TiCu4ZnAl2 (P4/mmm)

The starting structure is a calculated one from the Open Quantum Materials Database.

Our DFT code relaxed the cell in r2SCAN, with our DFT code's soft PAW datasets, plane waves to 500 eV, Gaussian smearing of 0.1 eV. A copy was also relaxed with the hybrid HSE06 (our DFT code) and PBEsol (our DFT code).

Computing times, on virtual CPUs of a shared AMD EPYC server
Method | k-points | One run
r2SCAN (our DFT code) | 9×9×6 | 52 s on 1 CPU
r2SCAN (GPAW) | 9×9×6 | not given
PBEsol (our DFT code) | 9×9×6 | 38 s on 1 CPU
r2SCAN+SOC (our DFT code) | 9×9×6 | 94 s on 1 CPU
HSE06 (our DFT code) | 7×7×5 | 41 s on 4 CPUs
One run is the wall time to compute the 8-atom cell from scratch, at fixed geometry with those k-points, plus any analysis of its bands, orbitals and charges, which differs between methods.

The resistivity is only the part that phonons cause in a perfect, ordered crystal, by the Boltzmann equation with harmonic phonons and no thermal expansion. In tests, half of 74 compounds measured 1.1 to 2 times r2SCAN's value, or 1.2 to 2.1 times PBEsol's, in part from their defects. A quarter measured more, carbides often several times as much, and a few about a third less than was computed. The mean over directions is the inverse of the mean conductivity, and is near a polycrystal's value. HSE06 tends to make a metal's bands too wide and its moments too large, so a GGA is often nearer to measurement. The density of states is a broadened average over interpolated bands, and can be 20% or more from the value at the Fermi level itself.

The crystal is tetragonal (P4/mmm). Its primitive cell in POSCAR format:
TiCu4ZnAl2
1.0
4.0299 0 0
0 4.0299 0
0 0 6.4757
Al Ti Cu Zn
2 1 4 1
Direct
0 0 0.5
0.5 0.5 0
0 0 0
0 0.5 0.26
0 0.5 0.74
0.5 0 0.26
0.5 0 0.74
0.5 0.5 0.5

Formation energy (eV/atom): r2SCAN gives −0.229, HSE06 gives −0.208, PBEsol gives −0.223
Volume per atom (Å³): r2SCAN gives 13.15, HSE06 gives 13.49, PBEsol gives 13.02
Resistivity from phonons at 300 K (mean over directions), in μΩ cm: PBEsol gives 16.6
Bulk modulus (GPa): PBEsol gives 138
Density of states at E_F (states/eV per atom): r2SCAN gives 0.39, HSE06 gives 0.32, PBEsol gives 0.40
Shear modulus (GPa): PBEsol gives 57

It has no band gap in r2SCAN. It has none in HSE06 either.

At 0 K, PBEsol finds no imaginary vibration in a supercell of 144 atoms.